Mo2W2Cr9 (R3m)

This crystal was derived from W4Cr9 (R-3m) by replacing 50% of the W by Mo in an ordered pattern.

We optimised the atoms and lattice with plane-wave r2SCAN in our DFT code, keeping the symmetry. For comparison we relaxed it with the hybrid HSE06 (our DFT code), PBEsol (our DFT code) and the machine-learned potential PET-OMat-S.

Computing times, on virtual CPUs of a shared Intel Xeon server
Method | k-points | One run
r2SCAN (our DFT code) | 8×8×8 | 3.2 min on 2 CPUs
r2SCAN (VASP) | 8×8×8 | not given
PBEsol (our DFT code) | 8×8×8 | 2.3 min on 2 CPUs
r2SCAN-L (VASP) | 8×8×8 | not given
r2SCAN+rVV10 (our DFT code) | 8×8×8 | 3.2 min on 1 CPU
HSE06 (our DFT code) | 8×8×8 | 2.5 min on 16 CPUs
HSEsol (our DFT code) | 8×8×8 | 2.5 min on 16 CPUs
PET-OMat-S | n/a | under 1 s on 1 CPU
One run is the wall time to compute the 13-atom cell from scratch, at fixed geometry with those k-points, plus any analysis of its bands, orbitals and charges, which differs between methods.

The properties listed below are for a state with no moment on Cr. HSE06 tends to make a metal's bands too wide and its moments too large, so a GGA is often nearer to measurement. The density of states is a broadened average over interpolated bands, and can be 20% or more from the value at the Fermi level itself.

The crystal is trigonal (R3m). Its primitive cell in extended XYZ format, in Å:
13
Lattice="2.3597 -4.0871 0 4.7194 0 0 -2.3597 1.3624 8.664" pbc="T T T"
Cr 4.719 -2.725 8.662
Cr 2.36 -1.362 3.211
Cr 2.36 -1.362 5.44
Cr 3.546 -3.402 1.992
Cr 1.171 0.676 6.672
Cr 5.893 -3.402 1.992
Cr -1.171 0.676 6.672
Cr 4.719 -1.37 1.992
Cr 0 -1.352 6.672
W 0 0 4.358
W 2.36 -1.362 0.467
Mo 4.719 -2.725 4.311
Mo 2.36 -1.362 8.208

Formation energy (eV/atom): r2SCAN gives 0.302, HSE06 gives 0.911, PBEsol gives 0.089, PET-OMat-S gives 0.095
Volume per atom (Å³): r2SCAN gives 12.86, HSE06 gives 12.66, PBEsol gives 12.66, PET-OMat-S gives 13.06
Bulk modulus (GPa): PET-OMat-S gives 236
Density of states within 0.4 eV of E_F (states/eV per atom): r2SCAN gives 1.06, HSE06 gives 0.68, PBEsol gives 1.15

It has no band gap in r2SCAN, and the states at the Fermi level are mainly Cr d. It has none in HSE06 or HSEsol either.

At 0 K, PET-OMat-S finds no imaginary vibration in a supercell of 52 atoms. In r2SCAN it is unstable against its elements.